Crystal record: Cr2In4Se7S (Cm)

Cr2In4Se7S was modelled from CrIn2Se4 (Imma) by replacing 12.5% of the Se by S in an ordered pattern.

How was it computed?
The DFT code relaxed the cell in PBEsol, with the DFT code's soft PAW datasets, plane waves to 420 eV, Gaussian smearing of 0.1 eV. That geometry also served for the hybrid HSE06.

Computing times, on virtual CPUs of a shared Intel Xeon server
Method | k-points | One run
PBEsol | 5×5×5 | 2.9 min on 8 CPUs
r2SCAN | 5×5×5 | 4.2 min on 6 CPUs
HSE06 | 5×5×5 | 7.7 min on 16 CPUs
PBEsol+DMFT (w2dynamics) | 6×6×6 | not given
One run is the wall time to compute the 14-atom cell from scratch, at fixed geometry with those k-points, plus any analysis of its bands, orbitals and charges, which differs between methods. DMFT's k-points and times are for primitive cells, which can have fewer atoms, and one run covers its bands and all the iterations of its loop.

The formation energy's elemental references include the S8 molecule. HSE06 tends to make a metal's bands too wide and its moments too large, so a GGA is often nearer to measurement. Bulk Cr2In4Se7S was computed with parallel spins. At its relaxed geometry under PBEsol, the lower of two antiparallel starts ends within 15 meV per magnetic atom, so the true order is left open.

Where are the atoms?
{"space_group": "Cm (No. 8)", "abc_angstrom": [13.536, 7.698, 8.026], "angles": [90, 126.26, 90], "sites": [["Cr", "4b", 0.2502, 0.2445, 0.5043], ["S", "2a", 0.243, 0, 0.6839], ["Se", "2a", 0.7547, 0, 0.3036], ["Se", "2a", 0.2502, 0, 0.2937], ["Se", "2a", 0.7538, 0, 0.7157], ["Se", "4b", 0.0189, 0.2433, 0.2697], ["Se", "4b", 0.4828, 0.2632, 0.7347], ["In", "2a", 0.0032, 0, 0.4996], ["In", "2a", 0.0025, 0, 0.0086], ["In", "2a", 0.6376, 0, 0.8934], ["In", "2a", 0.3513, 0, 0.0842]]}

What is known of its stability?
At 0 K, the machine-learned potential PET-OMat-S finds no imaginary vibration at the zone centre. Its PBEsol energy of mixing from CrIn2Se4 and CrIn2S4 in the Imma structure is +4 meV/atom.

What does the calculation predict?
Method | Formation energy (eV/atom) | Spin moment per atom (μB) | Volume per atom (Å³)
PBEsol | −0.462 | 0.47 | 24.08
HSE06 | n/a | 0.51 | n/a

It has no band gap in PBEsol, and the states at the Fermi level are mainly Cr d, Se p and In s. It has none in HSE06 either. r2SCAN in a DFT program disagrees on the formation energy, giving −0.708 eV/atom. Dynamical mean-field theory (PBEsol+DMFT in w2dynamics; U = 4.5 eV and J = 0.7 eV on Cr d; a static U of 3 eV on S p and 3 eV on Se p) describes the paramagnet at 600 K. Such results depend on U and J, and some true Mott insulators stay metals. The paramagnet is a bad metal, in which d electrons of Cr scatter too strongly to form quasiparticles, so it has no mass enhancement. It has unscreened d moments of up to 3.6 μB.